Ba5Mg (Cmmm)

This crystal was built from Ba5Mg (C2/m; itself a constructed crystal) by relaxing it anew from a structure of space group Cmmm.

The geometry is from r2SCAN (500 eV cutoff) under symmetry constraints. Values from the hybrid HSE06, PBEsol and the machine-learned potential PET-OMat-S follow a separate relaxation.

Computing times, on virtual CPUs of a shared AMD EPYC server
Method | k-points | One run
r2SCAN | 8×6×8 | 2.3 min on 1 CPU
PBEsol | 8×6×8 | 58 s on 1 CPU
r2SCAN+SOC | 8×6×8 | 59 s on 4 CPUs
HSE06 | 7×5×7 | 47 s on 8 CPUs
HISS | 7×5×7 | 48 s on 8 CPUs
PET-OMat-S | n/a | under 1 s on 1 CPU
One run is the wall time to compute the 6-atom cell from scratch, at fixed geometry with those k-points, plus any analysis of its bands, orbitals and charges, which differs between methods.

HSE06 tends to make a metal's bands too wide and its moments too large, so a GGA is often nearer to measurement. The density of states is a broadened average over interpolated bands, and can be 20% or more from the value at the Fermi level itself.

data_Ba5Mg
_symmetry_space_group_name_H-M 'Cmmm'
_symmetry_Int_Tables_number 65
_cell_length_a 5.065
_cell_length_b 20.015
_cell_length_c 6.583
_cell_angle_alpha 90
_cell_angle_beta 90
_cell_angle_gamma 90
loop_
_atom_site_label
_atom_site_fract_x
_atom_site_fract_y
_atom_site_fract_z
Mg1 0 0.5 0.5
Ba1 0 0 0
Ba2 0 0.3314 0
Ba3 0 0.1475 0.5

Property | r2SCAN | HSE06 | PBEsol | PET-OMat-S
Formation energy (eV/atom) | 0.036 | 0.041 | 0.026 | 0.036
Volume per atom (Å³) | 55.62 | 57.46 | 50.52 | 54.83
Bulk modulus (GPa) | 10 | 9 | 11 | 9
Density of states at E_F (states/eV per atom) | 1.27 | 1.11 | 1.32 | n/a
Shear modulus (GPa) | 7 | 6 | 7 | 6
Debye temperature from elasticity (K) | 118 | 112 | 120 | 112
Highest phonon at Γ (cm⁻¹) | n/a | 121 | 134 | 117

It has no band gap in r2SCAN. It has none in HSE06 or HISS either.

At 0 K, PBEsol finds no imaginary vibration at the zone centre. In r2SCAN another structure, of space group P4/mmm, lies 30 meV/atom lower.